Relaxed structures: Tl2HgSnS4

In Tl2HgSnS4, a fraction x of the Hg atoms was replaced by Zn. Every composition used one cell of 16 atoms with 2 of these sites, and the atoms and the lattice relaxed.

Tl2HgSnS4 (C2), relaxed in HSE06 (VASP):
{"group": "C2", "cell": {"a": 10.284, "b": 8.327, "c": 6.901, "beta": 129.85}, "sites": [["Hg", "2a", 0, 0.4866, 0], ["S", "4c", 0.1612, 0.4873, 0.4449], ["S", "4c", 0.186, 0.1659, 0.8855], ["Sn", "2b", 0, 0.3052, 0.5], ["Tl", "2a", 0, 0.9582, 0], ["Tl", "2b", 0, 0.8152, 0.5]]}

Tl4ZnHgSn2S8 (P2), relaxed in PBEsol (VASP):
{"group": "P2", "cell": {"a": 7.048, "b": 8.338, "c": 7.177, "beta": 95.01}, "sites": [["Hg", "1a", 0, 0.4992, 0], ["S", "2e", 0.1797, 0.6762, 0.2812], ["S", "2e", 0.245, 0.9781, 0.6673], ["S", "2e", 0.2744, 0.4618, 0.8251], ["S", "2e", 0.3217, 0.1614, 0.2325], ["Sn", "1b", 0, 0.8143, 0.5], ["Sn", "1c", 0.5, 0.2864, 0], ["Tl", "1a", 0, 0.9633, 0], ["Tl", "1b", 0, 0.2883, 0.5], ["Tl", "1c", 0.5, 0.7904, 0], ["Tl", "1d", 0.5, 0.4949, 0.5], ["Zn", "1d", 0.5, 0.0516, 0.5]]}

Tl4ZnHgSn2S8 (P2), relaxed in r2SCAN (VASP):
{"group": "P2", "cell": {"a": 7.134, "b": 8.519, "c": 7.271, "beta": 94.27}, "sites": [["Hg", "1a", 0, 0.4888, 0], ["S", "2e", 0.1703, 0.6786, 0.2775], ["S", "2e", 0.2439, 0.9727, 0.6606], ["S", "2e", 0.2757, 0.4564, 0.8306], ["S", "2e", 0.3288, 0.1627, 0.2331], ["Sn", "1b", 0, 0.8137, 0.5], ["Sn", "1c", 0.5, 0.2862, 0], ["Tl", "1a", 0, 0.9684, 0], ["Tl", "1b", 0, 0.287, 0.5], ["Tl", "1c", 0.5, 0.7924, 0], ["Tl", "1d", 0.5, 0.5146, 0.5], ["Zn", "1d", 0.5, 0.0515, 0.5]]}

Tl2ZnSnS4 (C2), relaxed in HSE06 (VASP):
{"group": "C2", "cell": {"a": 9.634, "b": 8.869, "c": 7.044, "beta": 132.71}, "sites": [["S", "4c", 0.1599, 0.449, 0.4119], ["S", "4c", 0.2396, 0.1731, 0.902], ["Sn", "2b", 0, 0.3012, 0.5], ["Tl", "2a", 0, 0.004, 0], ["Tl", "2b", 0, 0.7727, 0.5], ["Zn", "2a", 0, 0.5493, 0]]}

Tl2ZnSnS4 (C2), relaxed in PBEsol (VASP):
{"group": "C2", "cell": {"a": 9.535, "b": 8.396, "c": 6.993, "beta": 132.48}, "sites": [["S", "4c", 0.1666, 0.457, 0.4171], ["S", "4c", 0.2407, 0.1697, 0.9122], ["Sn", "2b", 0, 0.3001, 0.5], ["Tl", "2a", 0, 0.9924, 0], ["Tl", "2b", 0, 0.7781, 0.5], ["Zn", "2a", 0, 0.5475, 0]]}

Tl2ZnSnS4 (C2), relaxed in r2SCAN (VASP):
{"group": "C2", "cell": {"a": 9.806, "b": 8.503, "c": 7.097, "beta": 133.36}, "sites": [["S", "4c", 0.1604, 0.448, 0.4124], ["S", "4c", 0.2431, 0.1673, 0.9064], ["Sn", "2b", 0, 0.2989, 0.5], ["Tl", "2a", 0, 0.0111, 0], ["Tl", "2b", 0, 0.7838, 0.5], ["Zn", "2a", 0, 0.5473, 0]]}
